Relaxed structures: Ta5Mo

Films of Ta5Mo with (100) faces were cut to different thicknesses. Each has the bulk's composition, and bare surfaces. The in-plane lattice was held at the bulk's, and all atoms relaxed.

Ta5Mo (C2/m), relaxed in r2SCAN:
{"group": "C2/m", "cell": {"a": 10.374, "b": 3.252, "c": 6.595, "beta": 108.35}, "sites": [["Mo", "2c", 0, 0, 0.5], ["Ta", "2a", 0, 0, 0], ["Ta", "4i", 0.1592, 0.5, 0.3375], ["Ta", "4i", 0.1653, 0.5, 0.8262]]}

Ta5Mo (C2/m), relaxed in PBEsol:
{"group": "C2/m", "cell": {"a": 10.306, "b": 3.232, "c": 6.537, "beta": 108.37}, "sites": [["Mo", "2c", 0, 0, 0.5], ["Ta", "2a", 0, 0, 0], ["Ta", "4i", 0.1602, 0.5, 0.3368], ["Ta", "4i", 0.1652, 0.5, 0.8269]]}

The (100) surface of Ta5Mo (C2/m), 4.9 Å film, relaxed in r2SCAN:
6
Lattice="3.2513 0 0 0 6.5964 0 0 0 16.2319" pbc="T T F"
Ta 0 0.067 6.705
Ta 0 3.254 6.705
Mo 1.626 1.661 8.116
Ta 1.626 4.959 8.116
Ta 0 0.067 9.527
Ta 0 3.254 9.527

The (100) surface of Ta5Mo (C2/m), 4.9 Å film, relaxed in PBEsol:
6
Lattice="3.2315 0 0 0 6.537 0 0 0 16.2319" pbc="T T F"
Ta 0 0.063 6.702
Ta 0 3.229 6.702
Mo 1.616 1.646 8.116
Ta 1.616 4.914 8.116
Ta 0 0.063 9.53
Ta 0 3.229 9.53

The (100) surface of Ta5Mo (C2/m), 9.8 Å film, relaxed in r2SCAN:
12
Lattice="3.2513 0 0 0 6.5964 0 0 0 21.1227" pbc="T T F"
Ta 0 0.119 6.646
Ta 0 3.251 6.649
Ta 1.626 4.975 8.047
Mo 1.626 1.681 8.09
Ta 0 0.043 9.66
Ta 0 3.301 9.686
Ta 1.626 4.979 11.437
Ta 1.626 1.641 11.463
Mo 0 0.003 13.033
Ta 0 3.305 13.076
Ta 1.626 1.565 14.477
Ta 1.626 5.029 14.473

The (100) surface of Ta5Mo (C2/m), 9.8 Å film, relaxed in PBEsol:
12
Lattice="3.2315 0 0 0 6.537 0 0 0 21.1227" pbc="T T F"
Ta 0 0.108 6.664
Ta 0 3.221 6.664
Mo 1.616 1.663 8.109
Ta 1.616 4.927 8.069
Ta 0 0.039 9.669
Ta 0 3.273 9.692
Ta 1.616 4.933 11.43
Ta 1.616 1.63 11.454
Mo 0 0.006 13.014
Ta 0 3.279 13.053
Ta 1.616 1.561 14.459
Ta 1.616 4.985 14.459

The (100) surface of Ta5Mo (C2/m), 14.7 Å film, relaxed in r2SCAN:
18
Lattice="3.2513 0 0 0 6.5964 0 0 0 26.0135" pbc="T T F"
Ta 0 0.118 6.637
Ta 0 3.252 6.638
Ta 1.626 4.975 8.029
Mo 1.626 1.685 8.063
Ta 0 0.052 9.648
Ta 0 3.302 9.686
Ta 1.626 1.632 11.435
Ta 1.626 5.008 11.39
Mo 0 0.023 13.007
Ta 0 3.322 13.007
Ta 1.626 1.635 14.624
Ta 1.626 5.011 14.579
Ta 0 3.341 16.328
Ta 0 6.591 16.366
Ta 1.626 1.668 17.984
Mo 1.626 4.958 17.951
Ta 0 3.391 19.375
Ta 0 6.525 19.376

The (100) surface of Ta5Mo (C2/m), 14.7 Å film, relaxed in PBEsol:
18
Lattice="3.2315 0 0 0 6.537 0 0 0 26.0135" pbc="T T F"
Ta 0 0.111 6.67
Ta 0 3.224 6.671
Mo 1.616 1.667 8.104
Ta 1.616 4.928 8.07
Ta 0 0.047 9.68
Ta 0 3.272 9.713
Ta 1.616 1.622 11.442
Ta 1.616 4.958 11.403
Mo 0 0.023 13.007
Ta 0 3.292 13.007
Ta 1.616 1.625 14.61
Ta 1.616 4.961 14.571
Ta 0 3.312 16.3
Ta 0 6.536 16.334
Ta 1.616 1.655 17.943
Mo 1.616 4.916 17.91
Ta 0 3.359 19.342
Ta 0 6.472 19.344

The (100) surface of Ta5Mo (C2/m), 19.6 Å film, relaxed in r2SCAN:
24
Lattice="3.2513 0 0 0 6.5964 0 0 0 30.9043" pbc="T T F"
Ta 0 0.121 6.613
Ta 0 3.247 6.617
Mo 1.626 1.683 8.043
Ta 1.626 4.973 8.005
Ta 0 0.049 9.623
Ta 0 3.301 9.666
Ta 1.626 1.63 11.418
Ta 1.626 5.01 11.371
Mo 0 0.029 12.975
Ta 0 3.324 12.98
Ta 1.626 1.634 14.611
Ta 1.626 5.024 14.556
Ta 0 3.371 16.294
Ta 0 6.578 16.348
Ta 1.626 1.682 17.924
Mo 1.626 4.977 17.929
Ta 0 3.376 19.486
Ta 0 6.592 19.533
Ta 1.626 1.705 21.239
Ta 1.626 4.956 21.282
Ta 0 0.033 22.899
Mo 0 3.323 22.861
Ta 1.626 1.759 24.288
Ta 1.626 4.885 24.291

The (100) surface of Ta5Mo (C2/m), 19.6 Å film, relaxed in PBEsol:
24
Lattice="3.2315 0 0 0 6.537 0 0 0 30.9043" pbc="T T F"
Ta 0 0.115 6.668
Ta 0 3.221 6.669
Mo 1.616 1.668 8.1
Ta 1.616 4.929 8.065
Ta 0 0.048 9.676
Ta 0 3.272 9.714
Ta 1.616 1.622 11.443
Ta 1.616 4.961 11.402
Mo 0 0.029 12.995
Ta 0 3.293 12.997
Ta 1.616 1.624 14.619
Ta 1.616 4.971 14.572
Ta 0 3.336 16.285
Ta 0 6.527 16.332
Ta 1.616 1.668 17.908
Mo 1.616 4.932 17.91
Ta 0 0 19.502
Ta 0 3.338 19.461
Ta 1.616 1.688 21.191
Ta 1.616 4.913 21.229
Ta 0 0.032 22.839
Mo 0 3.293 22.805
Ta 1.616 1.74 24.236
Ta 1.616 4.845 24.236
